Computed properties of ZnCdSn2P3Sb (P1)

ZnCdSn2P3Sb was built from Zn2Sn2P3Sb (C2) by replacing 50% of the Zn by Mg in an ordered pattern, then replacing Mg by Cd.

How was it computed?
We optimised the atoms and lattice with plane-wave r2SCAN. For comparison we relaxed it with the hybrid HSE06 and PBEsol.

Computing times, on virtual CPUs of a shared AMD EPYC server
Method | k-points | One run
r2SCAN | 8×7×7 | 7 min on 2 CPUs
PBEsol | 8×7×7 | 4.6 min on 1 CPU
HSE06 | 8×7×7 | 2.9 min on 16 CPUs
PBE0 | 3×3×3 | 2.4 min on 1 CPU
One run is the wall time to compute the 8-atom cell from scratch, at fixed geometry with those k-points, plus any analysis of its bands, orbitals and charges, which differs between methods. Semilocal runs correct the energies, forces and stresses of PBE0 for a coarse k-mesh, and a single run's time leaves them out.

Spin-orbit coupling is left out of the properties listed below, though the crystal holds Sb. The formation energy's elemental references include orthorhombic P.

Where are the atoms?
The crystal is triclinic (P1). Its primitive cell in extended XYZ format, in Å:
8
Lattice="6.584 -2.9336 -0.0074 6.6108 2.9937 -0.0164 -2.6493 -0.0201 5.3382" pbc="T T T"
P 5.246 1.682 2.559
P 7.947 -1.243 4.033
P 2.686 -1.415 1.342
Cd -0.494 0.002 4.598
Zn 11.045 0.043 0.713
Sn 7.267 0.237 2.071
Sn 3.298 0.209 3.243
Sb 6.502 -1.467 0.033

What does the calculation predict?
Property | Method and value
Band gap (eV) | r2SCAN gives 0.54, HSE06 gives 0.91, PBEsol gives 0.18
Formation energy (eV/atom) | r2SCAN gives −0.158, HSE06 gives −0.153, PBEsol gives −0.078
Volume per atom (Å³) | r2SCAN gives 26.07, HSE06 gives 26.14, PBEsol gives 25.60
Harmonic-mean electron mass (m_e) | r2SCAN gives 0.056, HSE06 gives 0.073

In r2SCAN the gap is direct; the valence edge is mainly P p and Sb p. PBE0 typically makes a semiconductor's gap 0.5 eV too wide. The hybrid PBE0 in a DFT program disagrees on the band gap, giving 1.55 eV.

What is known of its stability?
At 0 K, the machine-learned potential PET-OMAD-S finds no imaginary vibration in a supercell of 64 atoms.